Relaxed structures: RhPt4

In RhPt4, a fraction x of the Rh atoms was replaced by Ir. Every composition used one cell of 15 atoms with 3 of these sites, and the atoms and the lattice relaxed.

RhPt4 (I4/m), relaxed in PBEsol (VASP):
{"group": "I4/m", "cell": {"a": 6.159, "c": 3.879}, "sites": [["Pt", "8h", 0.1005, 0.2984, 0.5], ["Rh", "2a", 0, 0, 0]]}

RhPt4 (I4/m), relaxed in vdW-DF2 (VASP):
{"group": "I4/m", "cell": {"a": 6.453, "c": 4.072}, "sites": [["Pt", "8h", 0.1008, 0.2979, 0.5], ["Rh", "2a", 0, 0, 0]]}

IrRh2Pt12 (I4/m), relaxed in PBEsol (VASP):
{"group": "I4/m", "cell": {"a": 6.163, "c": 11.65}, "sites": [["Ir", "2a", 0, 0, 0], ["Pt", "8h", 0.1026, 0.7023, 0.5], ["Pt", "16i", 0.0994, 0.7017, 0.1669], ["Rh", "4e", 0, 0, 0.3341]]}

IrRh2Pt12 (I4/m), relaxed in vdW-DF2 (VASP):
{"group": "I4/m", "cell": {"a": 6.458, "c": 12.218}, "sites": [["Ir", "2a", 0, 0, 0], ["Pt", "8h", 0.1039, 0.703, 0.5], ["Pt", "16i", 0.0991, 0.7021, 0.1669], ["Rh", "4e", 0, 0, 0.3345]]}

Ir2RhPt12 (I4/m), relaxed in PBEsol (VASP):
{"group": "I4/m", "cell": {"a": 6.168, "c": 11.658}, "sites": [["Ir", "4e", 0, 0, 0.1675], ["Pt", "8h", 0.0984, 0.7016, 0], ["Pt", "16i", 0.1017, 0.7023, 0.3336], ["Rh", "2b", 0, 0, 0.5]]}

Ir2RhPt12 (I4/m), relaxed in vdW-DF2 (VASP):
{"group": "I4/m", "cell": {"a": 6.459, "c": 12.23}, "sites": [["Ir", "4e", 0, 0, 0.168], ["Pt", "8h", 0.0975, 0.7021, 0], ["Pt", "16i", 0.1024, 0.7029, 0.3337], ["Rh", "2b", 0, 0, 0.5]]}

IrPt4 (I4/m), relaxed in r2SCAN (VASP):
{"group": "I4/m", "cell": {"a": 6.208, "c": 3.921}, "sites": [["Ir", "2a", 0, 0, 0], ["Pt", "8h", 0.1009, 0.2976, 0.5]]}

IrPt4 (I4/m), relaxed in PBEsol (VASP):
{"group": "I4/m", "cell": {"a": 6.171, "c": 3.891}, "sites": [["Ir", "2a", 0, 0, 0], ["Pt", "8h", 0.1008, 0.2978, 0.5]]}

IrPt4 (I4/m), relaxed in vdW-DF2 (VASP):
{"group": "I4/m", "cell": {"a": 6.459, "c": 4.082}, "sites": [["Ir", "2a", 0, 0, 0], ["Pt", "8h", 0.101, 0.2971, 0.5]]}
